Orthorhombic Ni2AlAsO6 from first principles

The starting structure is that of Mg2BiAsO6 (Cmcm), with Mg replaced by Ni, and Bi replaced by Al.

VASP relaxed the atoms and the lattice in PBE+U, with PBE PAW potentials (O, Al, Ni_pv, As), a 520 eV cutoff, Gaussian smearing of 0.05 eV, U = 6.2 eV on Ni d and 4×4×4 k-points along the computed cell's own vectors. r2SCAN was run once at that geometry, with no U, from the same starting spins. The spins are collinear and spin–orbit coupling is left out, so no moment has an orbital part. An atom's moment is the part within a sphere round it, so the atoms' moments needn't add up to the cell's. In a test, such moments on V to Ni lay typically 0.2 to 0.4 μB from measured ordered moments. In a test, a search of spin orders like the one below ended with antiparallel spins for three in four known antiferromagnets, and with parallel ones for seven in eight ferromagnets.

Computing times, on virtual CPUs of a shared server
Method | k-points | Work | Runs | Total CPU time
PBE+U (VASP) | 4×4×4 | 1 cell of 20 atoms, relaxed | 7 | 4.5 h
r2SCAN (VASP) | 4×4×4 | 1 cell of 20 atoms, fixed geometry | 1 | 1.7 h
A total includes any relaxation, mostly from another method's geometry, and further runs for band edges, spin states, other properties or references, whose cells and meshes can differ.

A machine-learned potential finds that the relaxed structure, once disturbed, distorts and gains about 66 meV per atom or more. The atoms moved far, or the cell changed much in shape, as it relaxed. So its bonds may not be those of the starting structure. The PBE+U formation energy is against the pure elements, each relaxed by the same method but with no U on Ni. It includes the fitted corrections of Wang et al. (2021) that the Materials Project uses: −0.687 eV for each O and −2.541 eV for each Ni. In a test on known compounds, such values lay typically 0.05 eV per atom from measured enthalpies, and over 0.18 in one case of ten. It doesn't show whether the crystal is stable against other compounds.

The crystal is orthorhombic (Cmcm). Its 20-atom cell in fractional coordinates:
a, b, c = 7.319, 7.319, 5.318 Å; α, β, γ = 90°, 90°, 113.74°
O 0.8836 0.1164 0.0039
O 0.4574 0.8994 0.25
O 0.3451 0.3451 0
O 0.1006 0.5426 0.25
O 0.1164 0.8836 0.5039
O 0.6549 0.6549 0
O 0.3451 0.3451 0.5
O 0.8994 0.4574 0.75
O 0.6549 0.6549 0.5
O 0.8836 0.1164 0.4961
O 0.1164 0.8836 0.9961
O 0.5426 0.1006 0.75
Al 0.5109 0.4891 0.25
Al 0.4891 0.5109 0.75
Ni 0.7251 0.901 0.25
Ni 0.901 0.7251 0.75
Ni 0.099 0.2749 0.25
Ni 0.2749 0.099 0.75
As 0.2067 0.7933 0.25
As 0.7933 0.2067 0.75

Spin moments in μB, in the same order of atoms:
PBE+U: 0.00 0.01 0.00 −0.01 0.00 0.00 0.00 −0.01 0.00 0.00 0.00 0.01 0.00 0.00 1.80 −1.80 −1.80 1.80 0.00 0.00
r2SCAN: 0.00 0.03 0.00 −0.03 0.00 0.00 0.00 −0.03 0.00 0.00 0.00 0.03 0.00 0.00 1.69 −1.69 −1.69 1.69 0.00 0.00

Property | Method and value
Net spin moment of the 20-atom cell | PBE+U gives 0.00 μB, r2SCAN gives 0.00 μB
Formation energy | PBE+U gives −1.770 eV/atom
Volume | PBE+U gives 13.04 Å³ per atom

In PBE+U the state given has antiparallel spins that cancel, and a gap at the computed k-points. Its spins started with sizes of 3 μB on Ni. The crystal was first relaxed from a start with parallel spins, and two other patterns of signs were then tried at that geometry. The lower lay 4 meV per atom of Ni below the first state, so it was relaxed in its turn and is the one given. The first had parallel spins, with a net moment of 8.00 μB for this cell. So small a difference leaves the true order open. The relaxation kept the symmetry of the atoms and their starting spins. Any distortions of under 0.02 Å were then averaged out.